Relaxed structures: InGa3Te2Se2

The amount of As in InGa3Te2Se2 was varied, by putting it in place of one Se atom (site 1 of 2) in cells of 32 and 16 atoms. In each cell the atoms and the lattice relaxed.

As substituting for Se (site 1 of 2) in InGa3Te2Se2 (P3m1), 12.5% As, spin-polarized, relaxed in PBE+D3(BJ) (VASP):
{"group": "P3m1", "cell": {"a": 8.001, "c": 16.029}, "sites": [["As", "1a", 0, 0, 0.1514], ["Ga", "1a", 0, 0, 0.5856], ["Ga", "1c", "2/3", "1/3", 0.0753], ["Ga", "1c", "2/3", "1/3", 0.9218], ["Ga", "3d", 0.1586, 0.3171, 0.0796], ["Ga", "3d", 0.1663, 0.3327, 0.9253], ["Ga", "3d", 0.5004, 0.0008, 0.5849], ["In", "1a", 0, 0, 0.4231], ["In", "3d", 0.5007, 0.0013, 0.4223], ["Se", "1a", 0, 0, 0.8562], ["Se", "3d", 0.0007, 0.5004, 0.1383], ["Se", "3d", 0.001, 0.5005, 0.8565], ["Te", "1b", "1/3", "2/3", 0.3253], ["Te", "1b", "1/3", "2/3", 0.6663], ["Te", "3d", 0.332, 0.166, 0.3242], ["Te", "3d", 0.3337, 0.1669, 0.6672]]}

As substituting for Se (site 1 of 2) in InGa3Te2Se2 (P3m1), 25% As, spin-polarized, relaxed in PBE+D3(BJ) (VASP):
16
Lattice="-1.9929 3.4518 0 -1.9929 -3.4518 0 0 0 32.1193" pbc="T T T"
Ga -1.993 -1.151 1.47
As 0 0 2.345
Te -1.993 1.151 4.967
In 0 0 6.607
Ga 0 0 9.223
Te -1.993 1.151 10.551
Se 0 0 13.673
Ga -1.993 -1.151 14.753
Ga -1.993 -1.151 17.209
Se 0 0 18.287
Te -1.993 1.151 21.372
In 0 0 22.971
Ga 0 0 25.577
Te -1.993 1.151 26.897
Se 0 0 29.969
Ga -1.993 -1.151 31.084
